Relaxed structures: Ta4W3

In Ta4W3, one Ta atom in 16 (next to 5 Ta and 3 W) was replaced by Sc, V or Nb. All runs used one cell of 28 atoms, in which the atoms and the lattice relaxed.

Ta4W3 (R-3m), relaxed in HISS:
{"group": "R-3m", "cell": {"a": 4.562, "c": 19.628}, "sites": [["Ta", "6c", 0, 0, 0.2862], ["Ta", "6c", 0, 0, 0.4299], ["W", "3a", 0, 0, 0], ["W", "6c", 0, 0, 0.1427]]}

Sc substituting for Ta (next to 5 Ta and 3 W) in Ta4W3 (R-3m), 1 in 16, relaxed in r2SCAN:
{"group": "R3m", "cell": {"a": 9.163, "c": 19.652}, "sites": [["Sc", "3a", 0, 0, 0.9293], ["Ta", "3a", 0, 0, 0.0716], ["Ta", "3a", 0, 0, 0.2145], ["Ta", "3a", 0, 0, 0.7837], ["Ta", "9b", 0.0004, 0.5002, 0.7863], ["Ta", "9b", 0.002, 0.501, 0.2135], ["Ta", "9b", 0.1668, 0.3335, 0.2632], ["Ta", "9b", 0.1671, 0.3343, 0.4035], ["W", "3a", 0, 0, 0.3578], ["W", "3a", 0, 0, 0.4997], ["W", "3a", 0, 0, 0.6419], ["W", "9b", 0.0018, 0.5009, 0.5005], ["W", "9b", 0.1683, 0.3366, 0.6902], ["W", "9b", 0.1687, 0.3374, 0.9767]]}

Sc substituting for Ta (next to 5 Ta and 3 W) in Ta4W3 (R-3m), 1 in 16, relaxed in PBEsol:
{"group": "R3m", "cell": {"a": 9.108, "c": 19.543}, "sites": [["Sc", "3a", 0, 0, 0.9293], ["Ta", "3a", 0, 0, 0.0716], ["Ta", "3a", 0, 0, 0.2144], ["Ta", "3a", 0, 0, 0.7838], ["Ta", "9b", 0.0004, 0.5002, 0.7861], ["Ta", "9b", 0.002, 0.501, 0.2137], ["Ta", "9b", 0.1668, 0.3335, 0.2631], ["Ta", "9b", 0.1672, 0.3344, 0.4035], ["W", "3a", 0, 0, 0.3576], ["W", "3a", 0, 0, 0.4997], ["W", "3a", 0, 0, 0.6421], ["W", "9b", 0.0016, 0.5008, 0.5005], ["W", "9b", 0.1681, 0.3362, 0.6902], ["W", "9b", 0.1685, 0.337, 0.9767]]}

Sc substituting for Ta (next to 5 Ta and 3 W) in Ta4W3 (R-3m), 1 in 16, relaxed in r2SCAN+SOC:
{"group": "R3m", "cell": {"a": 9.16, "c": 19.665}, "sites": [["Sc", "3a", 0, 0, 0.9293], ["Ta", "3a", 0, 0, 0.0714], ["Ta", "3a", 0, 0, 0.2145], ["Ta", "3a", 0, 0, 0.7839], ["Ta", "9b", 0.0003, 0.5002, 0.7862], ["Ta", "9b", 0.002, 0.501, 0.2136], ["Ta", "9b", 0.1668, 0.3335, 0.2632], ["Ta", "9b", 0.1671, 0.3341, 0.4035], ["W", "3a", 0, 0, 0.3578], ["W", "3a", 0, 0, 0.4997], ["W", "3a", 0, 0, 0.6419], ["W", "9b", 0.0016, 0.5008, 0.5004], ["W", "9b", 0.1681, 0.3361, 0.6903], ["W", "9b", 0.1688, 0.3377, 0.9767]]}

Sc substituting for Ta (next to 5 Ta and 3 W) in Ta4W3 (R-3m), 1 in 16, relaxed in HSE06:
{"group": "R3m", "cell": {"a": 9.151, "c": 19.691}, "sites": [["Sc", "3a", 0, 0, 0.9293], ["Ta", "3a", 0, 0, 0.0714], ["Ta", "3a", 0, 0, 0.2145], ["Ta", "3a", 0, 0, 0.7838], ["Ta", "9b", 0.0005, 0.5003, 0.7865], ["Ta", "9b", 0.002, 0.501, 0.2133], ["Ta", "9b", 0.1668, 0.3337, 0.2633], ["Ta", "9b", 0.1671, 0.3342, 0.4033], ["W", "3a", 0, 0, 0.358], ["W", "3a", 0, 0, 0.4995], ["W", "3a", 0, 0, 0.6417], ["W", "9b", 0.0025, 0.5013, 0.5005], ["W", "9b", 0.1687, 0.3374, 0.6901], ["W", "9b", 0.1688, 0.3376, 0.9767]]}

V substituting for Ta (next to 5 Ta and 3 W) in Ta4W3 (R-3m), 1 in 16, relaxed in r2SCAN:
{"group": "R3m", "cell": {"a": 9.116, "c": 19.578}, "sites": [["Ta", "3a", 0, 0, 0.2877], ["Ta", "3a", 0, 0, 0.5678], ["Ta", "3a", 0, 0, 0.7141], ["Ta", "9b", 0.0001, 0.5, 0.5702], ["Ta", "9b", 0.0002, 0.5001, 0.2859], ["Ta", "9b", 0.1667, 0.3335, 0.7631], ["Ta", "9b", 0.169, 0.338, 0.048], ["V", "3a", 0, 0, 0.4302], ["W", "3a", 0, 0, 0.0001], ["W", "3a", 0, 0, 0.1424], ["W", "3a", 0, 0, 0.8575], ["W", "9b", 0.0001, 0.5001, 0.0002], ["W", "9b", 0.0037, 0.5019, 0.1422], ["W", "9b", 0.1669, 0.3337, 0.1904]]}

V substituting for Ta (next to 5 Ta and 3 W) in Ta4W3 (R-3m), 1 in 16, relaxed in PBEsol:
{"group": "R3m", "cell": {"a": 9.061, "c": 19.49}, "sites": [["Ta", "3a", 0, 0, 0.2875], ["Ta", "3a", 0, 0, 0.5681], ["Ta", "3a", 0, 0, 0.7141], ["Ta", "9b", 0, 0.5, 0.5703], ["Ta", "9b", 0.0002, 0.5001, 0.2858], ["Ta", "9b", 0.1667, 0.3335, 0.763], ["Ta", "9b", 0.1689, 0.3379, 0.0481], ["V", "3a", 0, 0, 0.4301], ["W", "3a", 0, 0, 0.0001], ["W", "3a", 0, 0, 0.1425], ["W", "3a", 0, 0, 0.8573], ["W", "9b", 0.0003, 0.5001, 0.0002], ["W", "9b", 0.0036, 0.5018, 0.1423], ["W", "9b", 0.1669, 0.3339, 0.1903]]}

V substituting for Ta (next to 5 Ta and 3 W) in Ta4W3 (R-3m), 1 in 16, relaxed in r2SCAN+SOC:
{"group": "R3m", "cell": {"a": 9.118, "c": 19.576}, "sites": [["Ta", "3a", 0, 0, 0.0677], ["Ta", "3a", 0, 0, 0.214], ["Ta", "3a", 0, 0, 0.7879], ["Ta", "9b", 0.0001, 0.5001, 0.0703], ["Ta", "9b", 0.0002, 0.5001, 0.7859], ["Ta", "9b", 0.1667, 0.3335, 0.2631], ["Ta", "9b", 0.1691, 0.3382, 0.548], ["V", "3a", 0, 0, 0.9302], ["W", "3a", 0, 0, 0.3575], ["W", "3a", 0, 0, 0.5002], ["W", "3a", 0, 0, 0.6424], ["W", "9b", 0.0037, 0.5018, 0.6422], ["W", "9b", 0.1667, 0.3334, 0.8334], ["W", "9b", 0.1667, 0.3335, 0.6905]]}

V substituting for Ta (next to 5 Ta and 3 W) in Ta4W3 (R-3m), 1 in 16, relaxed in HSE06:
{"group": "R3m", "cell": {"a": 9.116, "c": 19.551}, "sites": [["Ta", "3a", 0, 0, 0.0668], ["Ta", "3a", 0, 0, 0.214], ["Ta", "3a", 0, 0, 0.7887], ["Ta", "9b", 0.0001, 0.5001, 0.786], ["Ta", "9b", 0.0003, 0.5002, 0.0702], ["Ta", "9b", 0.1668, 0.3335, 0.2632], ["Ta", "9b", 0.1693, 0.3386, 0.548], ["V", "3a", 0, 0, 0.9303], ["W", "3a", 0, 0, 0.3576], ["W", "3a", 0, 0, 0.5001], ["W", "3a", 0, 0, 0.6423], ["W", "9b", 0.0004, 0.5002, 0.3573], ["W", "9b", 0.0045, 0.5023, 0.642], ["W", "9b", 0.167, 0.334, 0.8334]]}

Nb substituting for Ta (next to 5 Ta and 3 W) in Ta4W3 (R-3m), 1 in 16, relaxed in r2SCAN:
{"group": "R3m", "cell": {"a": 9.141, "c": 19.639}, "sites": [["Nb", "3a", 0, 0, 0.9297], ["Ta", "3a", 0, 0, 0.0693], ["Ta", "3a", 0, 0, 0.2139], ["Ta", "3a", 0, 0, 0.7866], ["Ta", "9b", 0, 0.5, 0.9298], ["Ta", "9b", 0.0003, 0.5002, 0.0703], ["Ta", "9b", 0.1668, 0.3335, 0.1192], ["Ta", "9b", 0.167, 0.3341, 0.5476], ["W", "3a", 0, 0, 0.3573], ["W", "3a", 0, 0, 0.5002], ["W", "3a", 0, 0, 0.6428], ["W", "9b", 0.0001, 0.5001, 0.6425], ["W", "9b", 0.0012, 0.5006, 0.3576], ["W", "9b", 0.1673, 0.3345, 0.8331]]}

Nb substituting for Ta (next to 5 Ta and 3 W) in Ta4W3 (R-3m), 1 in 16, relaxed in PBEsol:
{"group": "R3m", "cell": {"a": 9.085, "c": 19.551}, "sites": [["Nb", "3a", 0, 0, 0.4296], ["Ta", "3a", 0, 0, 0.2864], ["Ta", "3a", 0, 0, 0.5695], ["Ta", "3a", 0, 0, 0.714], ["Ta", "9b", 0, 0.5, 0.4297], ["Ta", "9b", 0.0003, 0.5002, 0.5704], ["Ta", "9b", 0.1667, 0.3335, 0.6191], ["Ta", "9b", 0.1671, 0.3341, 0.0477], ["W", "3a", 0, 0, 0.0002], ["W", "3a", 0, 0, 0.1428], ["W", "3a", 0, 0, 0.8572], ["W", "9b", 0.0002, 0.5001, 0.1426], ["W", "9b", 0.001, 0.5005, 0.8575], ["W", "9b", 0.1672, 0.3343, 0.3331]]}

Nb substituting for Ta (next to 5 Ta and 3 W) in Ta4W3 (R-3m), 1 in 16, relaxed in r2SCAN+SOC:
{"group": "R3m", "cell": {"a": 9.143, "c": 19.632}, "sites": [["Nb", "3a", 0, 0, 0.4296], ["Ta", "3a", 0, 0, 0.2866], ["Ta", "3a", 0, 0, 0.5692], ["Ta", "3a", 0, 0, 0.714], ["Ta", "9b", 0, 0.5, 0.4298], ["Ta", "9b", 0.0004, 0.5002, 0.5703], ["Ta", "9b", 0.1668, 0.3335, 0.6191], ["Ta", "9b", 0.1671, 0.3342, 0.0476], ["W", "3a", 0, 0, 0.0003], ["W", "3a", 0, 0, 0.1427], ["W", "3a", 0, 0, 0.8573], ["W", "9b", 0.0002, 0.5001, 0.1425], ["W", "9b", 0.0014, 0.5007, 0.8576], ["W", "9b", 0.1674, 0.3348, 0.333]]}

Nb substituting for Ta (next to 5 Ta and 3 W) in Ta4W3 (R-3m), 1 in 16, relaxed in HISS:
{"group": "R3m", "cell": {"a": 9.128, "c": 19.605}, "sites": [["Nb", "3a", 0, 0, 0.9298], ["Ta", "3a", 0, 0, 0.0688], ["Ta", "3a", 0, 0, 0.2136], ["Ta", "3a", 0, 0, 0.7873], ["Ta", "9b", 0.0001, 0.5001, 0.9299], ["Ta", "9b", 0.0004, 0.5002, 0.0703], ["Ta", "9b", 0.1668, 0.3336, 0.1194], ["Ta", "9b", 0.1672, 0.3345, 0.5474], ["W", "3a", 0, 0, 0.3572], ["W", "3a", 0, 0, 0.5003], ["W", "3a", 0, 0, 0.6428], ["W", "9b", 0.0005, 0.5003, 0.6425], ["W", "9b", 0.0018, 0.5009, 0.3576], ["W", "9b", 0.1675, 0.3351, 0.833]]}

Nb substituting for Ta (next to 5 Ta and 3 W) in Ta4W3 (R-3m), 1 in 16, relaxed in HSE06:
{"group": "R3m", "cell": {"a": 9.133, "c": 19.634}, "sites": [["Nb", "3a", 0, 0, 0.9297], ["Ta", "3a", 0, 0, 0.0689], ["Ta", "3a", 0, 0, 0.2138], ["Ta", "3a", 0, 0, 0.787], ["Ta", "9b", 0, 0.5, 0.9299], ["Ta", "9b", 0.0004, 0.5002, 0.0703], ["Ta", "9b", 0.1668, 0.3335, 0.1192], ["Ta", "9b", 0.1672, 0.3344, 0.5476], ["W", "3a", 0, 0, 0.3574], ["W", "3a", 0, 0, 0.5002], ["W", "3a", 0, 0, 0.6427], ["W", "9b", 0.0004, 0.5002, 0.6424], ["W", "9b", 0.0015, 0.5008, 0.3576], ["W", "9b", 0.1674, 0.3348, 0.8331]]}
